Relaxed structures: Li2Ba2SbBi

In Li2Ba2SbBi, every Sb atom was replaced by P or As. Each began in the structure of Li2Ba2SbBi, and the atoms and the lattice relaxed within its symmetry.

Li2Ba2PBi (P-6m2), relaxed in PBEsol (VASP):
{"group": "P-6m2", "cell": {"a": 4.724, "c": 8.789}, "sites": [["Ba", "2h", "1/3", "2/3", 0.2331], ["Bi", "1f", "2/3", "1/3", 0.5], ["Li", "1b", 0, 0, 0.5], ["Li", "1e", "2/3", "1/3", 0], ["P", "1a", 0, 0, 0]]}

Li2Ba2PBi (P-6m2), relaxed in r2SCAN (VASP):
{"group": "P-6m2", "cell": {"a": 4.76, "c": 9.007}, "sites": [["Ba", "2h", "1/3", "2/3", 0.2341], ["Bi", "1f", "2/3", "1/3", 0.5], ["Li", "1b", 0, 0, 0.5], ["Li", "1e", "2/3", "1/3", 0], ["P", "1a", 0, 0, 0]]}

Li2Ba2AsBi (P-6m2), relaxed in HSE06 (VASP):
{"group": "P-6m2", "cell": {"a": 4.805, "c": 9.039}, "sites": [["As", "1a", 0, 0, 0], ["Ba", "2h", "1/3", "2/3", 0.2377], ["Bi", "1f", "2/3", "1/3", 0.5], ["Li", "1b", 0, 0, 0.5], ["Li", "1e", "2/3", "1/3", 0]]}

Li2Ba2AsBi (P-6m2), relaxed in PBEsol (VASP):
{"group": "P-6m2", "cell": {"a": 4.782, "c": 8.843}, "sites": [["As", "1a", 0, 0, 0], ["Ba", "2h", "1/3", "2/3", 0.2372], ["Bi", "1f", "2/3", "1/3", 0.5], ["Li", "1b", 0, 0, 0.5], ["Li", "1e", "2/3", "1/3", 0]]}

Li2Ba2AsBi (P-6m2), held on the lattice of Li2Ba2SbBi, relaxed in HSE06 (VASP):
{"group": "P-6m2", "cell": {"a": 4.949, "c": 9.193}, "sites": [["As", "1a", 0, 0, 0], ["Ba", "2h", "1/3", "2/3", 0.2383], ["Bi", "1f", "2/3", "1/3", 0.5], ["Li", "1b", 0, 0, 0.5], ["Li", "1e", "2/3", "1/3", 0]]}

Li2Ba2AsBi (P-6m2), held on the lattice of Li2Ba2SbBi, relaxed in PBEsol (VASP):
{"group": "P-6m2", "cell": {"a": 4.925, "c": 8.969}, "sites": [["As", "1a", 0, 0, 0], ["Ba", "2h", "1/3", "2/3", 0.2379], ["Bi", "1f", "2/3", "1/3", 0.5], ["Li", "1b", 0, 0, 0.5], ["Li", "1e", "2/3", "1/3", 0]]}

Li2Ba2AsBi (P-6m2), held on the lattice of Li2Ba2SbBi, relaxed in r2SCAN (VASP):
{"group": "P-6m2", "cell": {"a": 4.964, "c": 9.223}, "sites": [["As", "1a", 0, 0, 0], ["Ba", "2h", "1/3", "2/3", 0.2383], ["Bi", "1f", "2/3", "1/3", 0.5], ["Li", "1b", 0, 0, 0.5], ["Li", "1e", "2/3", "1/3", 0]]}
